Relaxed structures: C2H6Cl5SeTa

Shear strain was applied to C2H6Cl5SeTa between [001] and [100]. The strain is the decrease of the right angle between them, in hundredths of a radian. Indices refer to the conventional cell of the ordered crystal (Cmc21). Only the atoms relaxed in the strained cells.

C2H6Cl5SeTa (Cmc21), +3.38% shear strain between [001] and [100], relaxed in r2SCAN+D3(BJ):
{"group": "Cc", "cell": {"a": 8.044, "b": 11.879, "c": 10.802, "beta": 91.94}, "sites": [["C", "4a", 0.1812, 0.4352, 0.4973], ["C", "4a", 0.3245, 0.0455, 0.0109], ["Cl", "4a", 0.0203, 0.2783, 0.9002], ["Cl", "4a", 0.2135, 0.2535, 0.2002], ["Cl", "4a", 0.2852, 0.2181, 0.6899], ["Cl", "4a", 0.4776, 0.3266, 0.9861], ["Cl", "4a", 0.4806, 0.4784, 0.2527], ["H", "4a", 0.1501, 0.3692, 0.4307], ["H", "4a", 0.178, 0.482, 0.9547], ["H", "4a", 0.2139, 0.0466, 0.0655], ["H", "4a", 0.3015, 0.4196, 0.5425], ["H", "4a", 0.3229, 0.1144, 0.9447], ["H", "4a", 0.3385, 0.0356, 0.466], ["Se", "4a", 0.0156, 0.4354, 0.6245], ["Ta", "4a", 0.4966, 0.2917, 0.1981]]}

C2H6Cl5SeTa (Cmc21), +3.38% shear strain between [001] and [100], relaxed in rVV10:
{"group": "Cc", "cell": {"a": 8.031, "b": 11.841, "c": 10.718, "beta": 91.94}, "sites": [["C", "4a", 0.1839, 0.4391, 0.4967], ["C", "4a", 0.3209, 0.0424, 0.0094], ["Cl", "4a", 0.0204, 0.2776, 0.9055], ["Cl", "4a", 0.21, 0.2554, 0.2024], ["Cl", "4a", 0.2893, 0.2179, 0.6917], ["Cl", "4a", 0.4783, 0.3247, 0.9827], ["Cl", "4a", 0.4824, 0.4828, 0.252], ["H", "4a", 0.1501, 0.3739, 0.4281], ["H", "4a", 0.1836, 0.4766, 0.9551], ["H", "4a", 0.2091, 0.0483, 0.0643], ["H", "4a", 0.3041, 0.4207, 0.5431], ["H", "4a", 0.3247, 0.1101, 0.9402], ["H", "4a", 0.331, 0.0412, 0.4669], ["Se", "4a", 0.0149, 0.44, 0.6268], ["Ta", "4a", 0.4971, 0.2926, 0.1992]]}
